Relaxed structures: CaP4

In CaP4, every P atom was replaced by As or Sb. Each began in the structure of CaP4, and the atoms and the lattice relaxed within its symmetry.

CaP4 (P21/c), relaxed in PBEsol (VASP):
{"group": "P2_1/c", "cell": {"a": 5.706, "b": 5.157, "c": 7.755, "beta": 97.98}, "sites": [["Ca", "2a", 0, 0, 0], ["P", "4e", 0.2863, 0.7076, 0.2604], ["P", "4e", 0.4021, 0.0988, 0.6003]]}

CaP4 (P21/c), relaxed in vdW-DF3-opt1 (Quantum ESPRESSO):
{"group": "P2_1/c", "cell": {"a": 5.679, "b": 5.174, "c": 7.8, "beta": 98.54}, "sites": [["Ca", "2a", 0, 0, 0], ["P", "4e", 0.2831, 0.7037, 0.2602], ["P", "4e", 0.4007, 0.1011, 0.5992]]}

CaAs4 (P21/c), relaxed in PBEsol (VASP):
{"group": "P2_1/c", "cell": {"a": 5.732, "b": 5.549, "c": 8.453, "beta": 97.56}, "sites": [["As", "4e", 0.2559, 0.7151, 0.2573], ["As", "4e", 0.3912, 0.1082, 0.5984], ["Ca", "2a", 0, 0, 0]]}

CaAs4 (P21/c), relaxed in vdW-DF3-opt1 (Quantum ESPRESSO):
{"group": "P2_1/c", "cell": {"a": 5.699, "b": 5.588, "c": 8.49, "beta": 98.33}, "sites": [["As", "4e", 0.2517, 0.7103, 0.2567], ["As", "4e", 0.3899, 0.1103, 0.5968], ["Ca", "2a", 0, 0, 0]]}

CaAs4 (P21/c), relaxed in HSE06 (VASP):
{"group": "P2_1/c", "cell": {"a": 5.817, "b": 5.608, "c": 8.437, "beta": 97.44}, "sites": [["As", "4e", 0.2627, 0.7141, 0.2564], ["As", "4e", 0.3955, 0.1051, 0.5993], ["Ca", "2a", 0, 0, 0]]}

CaSb4 (P21/c), relaxed in r2SCAN (VASP):
{"group": "P2_1/c", "cell": {"a": 6.163, "b": 6.328, "c": 9.487, "beta": 98.32}, "sites": [["Ca", "2a", 0, 0, 0], ["Sb", "4e", 0.2281, 0.7114, 0.2533], ["Sb", "4e", 0.3836, 0.1197, 0.5943]]}

CaSb4 (P21/c), relaxed in HSE06 (VASP):
{"group": "P2_1/c", "cell": {"a": 6.152, "b": 6.298, "c": 9.477, "beta": 97.66}, "sites": [["Ca", "2a", 0, 0, 0], ["Sb", "4e", 0.23, 0.7153, 0.2536], ["Sb", "4e", 0.3847, 0.1177, 0.5957]]}
